Computed properties of SnGa4O7 (Pc)

SnGa4O7 was derived from SnGa4S7 (Pc) by replacing S by O.

VASP relaxed the cell in r2SCAN, with PBE PAW potentials (O, Ga_d, Sn_d), a 520 eV cutoff, Gaussian smearing of 0.02 eV. That geometry also served for the hybrid HSE06 (VASP). A copy was also relaxed with PBEsol (VASP).

Computing times, on virtual CPUs of a shared Intel Xeon server
Method | k-points | One run
r2SCAN (VASP) | 4×5×3 | 2.4 min on 16 CPUs
PBEsol (VASP) | 4×5×3 | 2.8 min on 8 CPUs
HSE06 (VASP) | 3×3×2 | 34 min on 16 CPUs
One run is the wall time to compute the 24-atom cell from scratch, at fixed geometry with those k-points, plus any analysis of its bands, orbitals and charges, which differs between methods. Semilocal runs correct the energies, forces and stresses of HSE06 (VASP) for a coarse k-mesh, and a single run's time leaves them out.

The HSE06 k-mesh is coarse, which can put its gap about 0.05 eV off.

data_SnGa4O7
_symmetry_space_group_name_H-M 'Pc'
_symmetry_Int_Tables_number 7
_cell_length_a 6.402
_cell_length_b 5.327
_cell_length_c 10.365
_cell_angle_alpha 90
_cell_angle_beta 106.27
_cell_angle_gamma 90
loop_
_atom_site_label
_atom_site_fract_x
_atom_site_fract_y
_atom_site_fract_z
O1 0.9106 0.1398 0.8236
O2 0.767 0.2908 0.0476
O3 0.6441 0.3997 0.3
O4 0.5567 0.206 0.5682
O5 0.4098 0.1384 0.8226
O6 0.2632 0.2709 0.0518
O7 0.0005 0.2199 0.5655
Ga1 0.0045 0.1096 0.012
Ga2 0.7381 0.3747 0.4793
Ga3 0.6288 0.7328 0.2541
Ga4 0.494 0.127 0.0142
Sn1 0.1377 0.6007 0.2662

Ga has 4 O at 1.79 to 1.92 Å; Sn has 3 O at 2.18 to 2.23 Å.

Method | Band gap (eV) | Formation energy (eV/atom) | Volume per atom (Å³) | Harmonic-mean electron mass (m_e)
r2SCAN | 2.70 | −1.820 | 14.14 | 0.671
HSE06 | 3.45 | n/a | n/a | 0.643
PBEsol | 2.26 | −1.714 | 14.02 | 0.655

In r2SCAN the gap is direct; the valence edge is mainly O p and Sn s; the conduction edge is mainly O p, Ga s and O s.

At 0 K, the machine-learned potential MACE-MPA-0+D3(BJ) finds no imaginary vibration in a supercell of 48 atoms.